Relaxed structures: BiVO4

Biaxial strain was applied to BiVO4 in the (001) plane. Positive strain is tensile. The atoms and the rest of the lattice relaxed, so that the only stress is the imposed one.

BiVO4 (I41/amd), -2.4% biaxial strain in the (001) plane, relaxed in r2SCAN (VASP):
{"group": "I4_1/amd", "origin": 2, "cell": {"a": 7.134, "c": 6.564}, "sites": [["Bi", "4b", 0, 0.25, 0.375], ["O", "16h", 0, 0.0665, 0.7068], ["V", "4a", 0, 0.25, 0.875]]}

BiVO4 (I41/amd), -2.4% biaxial strain in the (001) plane, relaxed in PBEsol (VASP):
{"group": "I4_1/amd", "origin": 2, "cell": {"a": 7.128, "c": 6.52}, "sites": [["Bi", "4b", 0, 0.25, 0.375], ["O", "16h", 0, 0.0666, 0.7057], ["V", "4a", 0, 0.25, 0.875]]}

BiVO4 (I41/amd), -1.2% biaxial strain in the (001) plane, relaxed in r2SCAN (VASP):
{"group": "I4_1/amd", "origin": 2, "cell": {"a": 7.222, "c": 6.505}, "sites": [["Bi", "4b", 0, 0.25, 0.375], ["O", "16h", 0, 0.0675, 0.7062], ["V", "4a", 0, 0.25, 0.875]]}

BiVO4 (I41/amd), -1.2% biaxial strain in the (001) plane, relaxed in PBEsol (VASP):
{"group": "I4_1/amd", "origin": 2, "cell": {"a": 7.216, "c": 6.464}, "sites": [["Bi", "4b", 0, 0.25, 0.375], ["O", "16h", 0, 0.0675, 0.7052], ["V", "4a", 0, 0.25, 0.875]]}

BiVO4 (I41/amd), +1.2% biaxial strain in the (001) plane, relaxed in r2SCAN (VASP):
{"group": "I4_1/amd", "origin": 2, "cell": {"a": 7.397, "c": 6.407}, "sites": [["Bi", "4b", 0, 0.25, 0.375], ["O", "16h", 0, 0.0699, 0.7051], ["V", "4a", 0, 0.25, 0.875]]}

BiVO4 (I41/amd), +1.2% biaxial strain in the (001) plane, relaxed in PBEsol (VASP):
{"group": "I4_1/amd", "origin": 2, "cell": {"a": 7.391, "c": 6.367}, "sites": [["Bi", "4b", 0, 0.25, 0.375], ["O", "16h", 0, 0.0698, 0.7042], ["V", "4a", 0, 0.25, 0.875]]}

BiVO4 (I41/amd), +2.4% biaxial strain in the (001) plane, relaxed in r2SCAN (VASP):
{"group": "I4_1/amd", "origin": 2, "cell": {"a": 7.485, "c": 6.365}, "sites": [["Bi", "4b", 0, 0.25, 0.375], ["O", "16h", 0, 0.0713, 0.7044], ["V", "4a", 0, 0.25, 0.875]]}

BiVO4 (I41/amd), +2.4% biaxial strain in the (001) plane, relaxed in PBEsol (VASP):
{"group": "I4_1/amd", "origin": 2, "cell": {"a": 7.479, "c": 6.325}, "sites": [["Bi", "4b", 0, 0.25, 0.375], ["O", "16h", 0, 0.0712, 0.7036], ["V", "4a", 0, 0.25, 0.875]]}

BiVO4 (I41/amd), +2.4% biaxial strain in the (001) plane, other dimensions held, relaxed in r2SCAN (VASP):
{"group": "I4_1/amd", "origin": 2, "cell": {"a": 7.485, "c": 6.453}, "sites": [["Bi", "4b", 0, 0.25, 0.375], ["O", "16h", 0, 0.0717, 0.7052], ["V", "4a", 0, 0.25, 0.875]]}

BiVO4 (I41/amd), +2.4% biaxial strain in the (001) plane, other dimensions held, relaxed in PBEsol (VASP):
{"group": "I4_1/amd", "origin": 2, "cell": {"a": 7.479, "c": 6.412}, "sites": [["Bi", "4b", 0, 0.25, 0.375], ["O", "16h", 0, 0.0716, 0.7043], ["V", "4a", 0, 0.25, 0.875]]}
